Relaxed structures: Ge2BiSb3Te8

Biaxial strain was applied to Ge2BiSb3Te8 in the (0001) plane. Positive strain is tensile. The atoms and the rest of the lattice relaxed, so that the only stress is the imposed one.

Ge2BiSb3Te8 (R3m), -1.5% biaxial strain in the (0001) plane, relaxed in rev-vdW-DF2 (VASP):
{"group": "R3m", "cell": {"a": 4.236, "c": 84.046}, "sites": [["Bi", "3a", 0, 0, 0.0014], ["Ge", "3a", 0, 0, 0.2145], ["Ge", "3a", 0, 0, 0.7156], ["Sb", "3a", 0, 0, 0.2854], ["Sb", "3a", 0, 0, 0.5014], ["Sb", "3a", 0, 0, 0.7866], ["Te", "3a", 0, 0, 0.066], ["Te", "3a", 0, 0, 0.1444], ["Te", "3a", 0, 0, 0.3568], ["Te", "3a", 0, 0, 0.4325], ["Te", "3a", 0, 0, 0.5649], ["Te", "3a", 0, 0, 0.6432], ["Te", "3a", 0, 0, 0.8558], ["Te", "3a", 0, 0, 0.9314]]}

Ge2BiSb3Te8 (R3m), -0.75% biaxial strain in the (0001) plane, relaxed in rev-vdW-DF2 (VASP):
{"group": "R3m", "cell": {"a": 4.268, "c": 83.33}, "sites": [["Bi", "3a", 0, 0, 0.9986], ["Ge", "3a", 0, 0, 0.2843], ["Ge", "3a", 0, 0, 0.7854], ["Sb", "3a", 0, 0, 0.2135], ["Sb", "3a", 0, 0, 0.4986], ["Sb", "3a", 0, 0, 0.7147], ["Te", "3a", 0, 0, 0.0687], ["Te", "3a", 0, 0, 0.1442], ["Te", "3a", 0, 0, 0.3568], ["Te", "3a", 0, 0, 0.435], ["Te", "3a", 0, 0, 0.5676], ["Te", "3a", 0, 0, 0.6432], ["Te", "3a", 0, 0, 0.8556], ["Te", "3a", 0, 0, 0.9339]]}

Ge2BiSb3Te8 (R3m), +0.75% biaxial strain in the (0001) plane, relaxed in rev-vdW-DF2 (VASP):
{"group": "R3m", "cell": {"a": 4.333, "c": 81.972}, "sites": [["Bi", "3a", 0, 0, 0.0013], ["Ge", "3a", 0, 0, 0.2148], ["Ge", "3a", 0, 0, 0.7159], ["Sb", "3a", 0, 0, 0.2851], ["Sb", "3a", 0, 0, 0.5014], ["Sb", "3a", 0, 0, 0.7863], ["Te", "3a", 0, 0, 0.0663], ["Te", "3a", 0, 0, 0.1444], ["Te", "3a", 0, 0, 0.3568], ["Te", "3a", 0, 0, 0.4323], ["Te", "3a", 0, 0, 0.5652], ["Te", "3a", 0, 0, 0.6432], ["Te", "3a", 0, 0, 0.8558], ["Te", "3a", 0, 0, 0.9311]]}

Ge2BiSb3Te8 (R3m), +1.5% biaxial strain in the (0001) plane, relaxed in rev-vdW-DF2 (VASP):
{"group": "R3m", "cell": {"a": 4.365, "c": 81.316}, "sites": [["Bi", "3a", 0, 0, 0.9987], ["Ge", "3a", 0, 0, 0.284], ["Ge", "3a", 0, 0, 0.7852], ["Sb", "3a", 0, 0, 0.2137], ["Sb", "3a", 0, 0, 0.4986], ["Sb", "3a", 0, 0, 0.715], ["Te", "3a", 0, 0, 0.0689], ["Te", "3a", 0, 0, 0.1442], ["Te", "3a", 0, 0, 0.3568], ["Te", "3a", 0, 0, 0.4347], ["Te", "3a", 0, 0, 0.5678], ["Te", "3a", 0, 0, 0.6432], ["Te", "3a", 0, 0, 0.8556], ["Te", "3a", 0, 0, 0.9336]]}

Ge2BiSb3Te8 (R3m), +1.5% biaxial strain in the (0001) plane, other dimensions held, relaxed in rev-vdW-DF2 (VASP):
{"group": "R3m", "cell": {"a": 4.365, "c": 82.644}, "sites": [["Bi", "3a", 0, 0, 0.9988], ["Ge", "3a", 0, 0, 0.2841], ["Ge", "3a", 0, 0, 0.7853], ["Sb", "3a", 0, 0, 0.2134], ["Sb", "3a", 0, 0, 0.4987], ["Sb", "3a", 0, 0, 0.7147], ["Te", "3a", 0, 0, 0.0684], ["Te", "3a", 0, 0, 0.1445], ["Te", "3a", 0, 0, 0.3568], ["Te", "3a", 0, 0, 0.435], ["Te", "3a", 0, 0, 0.5672], ["Te", "3a", 0, 0, 0.6436], ["Te", "3a", 0, 0, 0.8556], ["Te", "3a", 0, 0, 0.9339]]}
